Relaxed structures: Ga2AsSb

In Ga2AsSb, every Ga atom was replaced by Al or In. Each began in the structure of Ga2AsSb, and the atoms and the lattice relaxed within its symmetry.

In2AsSb (P3m1), relaxed in PBE (VASP):
{"group": "P3m1", "cell": {"a": 4.525, "c": 7.45}, "sites": [["As", "1b", "1/3", "2/3", 0.3752], ["In", "1b", "1/3", "2/3", 0.0143], ["In", "1c", "2/3", "1/3", 0.4861], ["Sb", "1c", "2/3", "1/3", 0.8724]]}
